Relaxed structures: Y2GaGe2

In Y2GaGe2, a fraction x of the Ge atoms was replaced by Sn. Every composition used one cell of 10 atoms with 4 of these sites, and the atoms and the lattice relaxed.

Y2GaGe2 (C2/m), relaxed in r2SCAN (our DFT code):
{"group": "C2/m", "cell": {"a": 7.373, "b": 8.59, "c": 4.067, "beta": 123.41}, "sites": [["Ga", "2c", 0, 0, 0.5], ["Ge", "4i", 0.2081, 0.5, 0.7091], ["Y", "4g", 0, 0.2823, 0]]}

Y2GaGe2 (C2/m), relaxed in PBEsol (our DFT code):
{"group": "C2/m", "cell": {"a": 7.277, "b": 8.537, "c": 4.022, "beta": 123.46}, "sites": [["Ga", "2c", 0, 0, 0.5], ["Ge", "4i", 0.2096, 0.5, 0.7107], ["Y", "4g", 0, 0.283, 0]]}

Y2GaGe2 (C2/m), relaxed in HSE06 (our DFT code):
{"group": "C2/m", "cell": {"a": 7.354, "b": 8.603, "c": 4.071, "beta": 123.52}, "sites": [["Ga", "2c", 0, 0, 0.5], ["Ge", "4i", 0.2086, 0.5, 0.7096], ["Y", "4g", 0, 0.283, 0]]}

Y2GaGe2 (C2/m), relaxed in HSEsol (our DFT code):
{"group": "C2/m", "cell": {"a": 7.266, "b": 8.543, "c": 4.032, "beta": 123.62}, "sites": [["Ga", "2c", 0, 0, 0.5], ["Ge", "4i", 0.2092, 0.5, 0.7101], ["Y", "4g", 0, 0.2832, 0]]}

Y2GaGe2 (C2/m), relaxed in LDA (SIESTA):
{"group": "C2/m", "cell": {"a": 7.237, "b": 8.445, "c": 3.994, "beta": 123.43}, "sites": [["Ga", "2c", 0, 0, 0.5], ["Ge", "4i", 0.21, 0.5, 0.711], ["Y", "4g", 0, 0.2828, 0]]}

Y4Ga2SnGe3 (Cm), relaxed in PBEsol (our DFT code):
{"group": "Cm", "cell": {"a": 7.456, "b": 8.617, "c": 7.454, "beta": 114.2}, "sites": [["Ga", "2a", 0.2476, 0.5, 0.7454], ["Ga", "2a", 0.2666, 0, 0.2398], ["Ge", "2a", 0.1409, 0, 0.8505], ["Ge", "2a", 0.1458, 0.5, 0.3612], ["Ge", "2a", 0.3441, 0, 0.6415], ["Sn", "2a", 0.3674, 0.5, 0.153], ["Y", "4b", 0.4964, 0.2143, 0.9948], ["Y", "4b", 0.4973, 0.2766, 0.5096]]}

Y4Ga2SnGe3 (Cm), relaxed in HSE06 (our DFT code):
{"group": "Cm", "cell": {"a": 7.528, "b": 8.69, "c": 7.526, "beta": 113.9}, "sites": [["Ga", "2a", 0.2483, 0.5, 0.7448], ["Ga", "2a", 0.2648, 0, 0.2417], ["Ge", "2a", 0.1422, 0, 0.8508], ["Ge", "2a", 0.1447, 0.5, 0.3599], ["Ge", "2a", 0.3457, 0, 0.6434], ["Sn", "2a", 0.3653, 0.5, 0.152], ["Y", "4b", 0.4964, 0.2145, 0.9947], ["Y", "4b", 0.4981, 0.2775, 0.5091]]}

Y4Ga2SnGe3 (Cm), relaxed in HSEsol (our DFT code):
{"group": "Cm", "cell": {"a": 7.439, "b": 8.628, "c": 7.435, "beta": 113.79}, "sites": [["Ga", "2a", 0.2483, 0.5, 0.7446], ["Ga", "2a", 0.2649, 0, 0.2419], ["Ge", "2a", 0.1419, 0, 0.8511], ["Ge", "2a", 0.1446, 0.5, 0.3604], ["Ge", "2a", 0.3458, 0, 0.6428], ["Sn", "2a", 0.3654, 0.5, 0.1516], ["Y", "4b", 0.4965, 0.2144, 0.9948], ["Y", "4b", 0.498, 0.2778, 0.509]]}

Y2GaSnGe (Cm), relaxed in r2SCAN (our DFT code):
{"group": "Cm", "cell": {"a": 7.715, "b": 8.808, "c": 4.078, "beta": 121.8}, "sites": [["Ga", "2a", 0.0295, 0, 0.5298], ["Ge", "2a", 0.2863, 0, 0.2861], ["Sn", "2a", 0.2067, 0.5, 0.7064], ["Y", "4b", 0.4887, 0.2218, 0.9888]]}

Y2GaSnGe (Cm), relaxed in PBEsol (our DFT code):
{"group": "Cm", "cell": {"a": 7.629, "b": 8.745, "c": 4.021, "beta": 121.74}, "sites": [["Ga", "2a", 0.0293, 0, 0.5296], ["Ge", "2a", 0.2864, 0, 0.2863], ["Sn", "2a", 0.2078, 0.5, 0.7076], ["Y", "4b", 0.4882, 0.2217, 0.9883]]}

Y2GaSnGe (Cm), relaxed in HSE06 (our DFT code):
{"group": "Cm", "cell": {"a": 7.693, "b": 8.818, "c": 4.087, "beta": 122.05}, "sites": [["Ga", "2a", 0.027, 0, 0.5274], ["Ge", "2a", 0.2867, 0, 0.287], ["Sn", "2a", 0.2075, 0.5, 0.7067], ["Y", "4b", 0.4894, 0.221, 0.9895]]}

Y2GaSnGe (Cm), relaxed in HSEsol (our DFT code):
{"group": "Cm", "cell": {"a": 7.603, "b": 8.753, "c": 4.046, "beta": 122.13}, "sites": [["Ga", "2a", 0.0269, 0, 0.5266], ["Ge", "2a", 0.286, 0, 0.2852], ["Sn", "2a", 0.208, 0.5, 0.7089], ["Y", "4b", 0.4896, 0.2208, 0.9896]]}

Y2GaSnGe (Cm), relaxed in LDA (SIESTA):
{"group": "Cm", "cell": {"a": 7.59, "b": 8.65, "c": 3.99, "beta": 121.71}, "sites": [["Ga", "2a", 0.0284, 0, 0.5283], ["Ge", "2a", 0.2865, 0, 0.2864], ["Sn", "2a", 0.2077, 0.5, 0.7077], ["Y", "4b", 0.4887, 0.2219, 0.9888]]}

Y4Ga2Sn3Ge (Cm), relaxed in PBEsol (our DFT code):
{"group": "Cm", "cell": {"a": 7.783, "b": 8.799, "c": 7.791, "beta": 116.99}, "sites": [["Ga", "2a", 0.2444, 0, 0.2438], ["Ga", "2a", 0.2702, 0.5, 0.7422], ["Ge", "2a", 0.1536, 0, 0.8613], ["Sn", "2a", 0.1319, 0.5, 0.3506], ["Sn", "2a", 0.3488, 0.5, 0.1383], ["Sn", "2a", 0.3601, 0, 0.6503], ["Y", "4b", 0.4964, 0.228, 0.9965], ["Y", "4b", 0.4992, 0.2813, 0.5102]]}

Y4Ga2Sn3Ge (Cm), relaxed in HSE06 (our DFT code):
{"group": "Cm", "cell": {"a": 7.844, "b": 8.878, "c": 7.852, "beta": 116.3}, "sites": [["Ga", "2a", 0.2462, 0, 0.2416], ["Ga", "2a", 0.2672, 0.5, 0.7448], ["Ge", "2a", 0.1509, 0, 0.8588], ["Sn", "2a", 0.1346, 0.5, 0.3526], ["Sn", "2a", 0.3521, 0.5, 0.141], ["Sn", "2a", 0.3577, 0, 0.649], ["Y", "4b", 0.4965, 0.226, 0.9964], ["Y", "4b", 0.4992, 0.2814, 0.5098]]}

Y4Ga2Sn3Ge (Cm), relaxed in HSEsol (our DFT code):
{"group": "Cm", "cell": {"a": 7.756, "b": 8.811, "c": 7.759, "beta": 116.27}, "sites": [["Ga", "2a", 0.2463, 0, 0.2412], ["Ga", "2a", 0.2672, 0.5, 0.745], ["Ge", "2a", 0.1505, 0, 0.8591], ["Sn", "2a", 0.1344, 0.5, 0.3528], ["Sn", "2a", 0.3525, 0.5, 0.1409], ["Sn", "2a", 0.3578, 0, 0.6488], ["Y", "4b", 0.4966, 0.2259, 0.9965], ["Y", "4b", 0.4991, 0.2813, 0.5096]]}

Y2GaSn2 (C2/m), relaxed in r2SCAN (our DFT code):
{"group": "C2/m", "cell": {"a": 8.042, "b": 8.952, "c": 4.132, "beta": 120.88}, "sites": [["Ga", "2c", 0, 0, 0.5], ["Sn", "4i", 0.2113, 0.5, 0.7115], ["Y", "4g", 0, 0.2736, 0]]}

Y2GaSn2 (C2/m), relaxed in PBEsol (our DFT code):
{"group": "C2/m", "cell": {"a": 7.969, "b": 8.887, "c": 4.048, "beta": 120.52}, "sites": [["Ga", "2c", 0, 0, 0.5], ["Sn", "4i", 0.211, 0.5, 0.7111], ["Y", "4g", 0, 0.2724, 0]]}

Y2GaSn2 (C2/m), relaxed in HSE06 (our DFT code):
{"group": "C2/m", "cell": {"a": 8.009, "b": 8.963, "c": 4.145, "beta": 121.14}, "sites": [["Ga", "2c", 0, 0, 0.5], ["Sn", "4i", 0.2114, 0.5, 0.7116], ["Y", "4g", 0, 0.2746, 0]]}

Y2GaSn2 (C2/m), relaxed in HSEsol (our DFT code):
{"group": "C2/m", "cell": {"a": 7.916, "b": 8.893, "c": 4.1, "beta": 121.17}, "sites": [["Ga", "2c", 0, 0, 0.5], ["Sn", "4i", 0.2118, 0.5, 0.7119], ["Y", "4g", 0, 0.2747, 0]]}
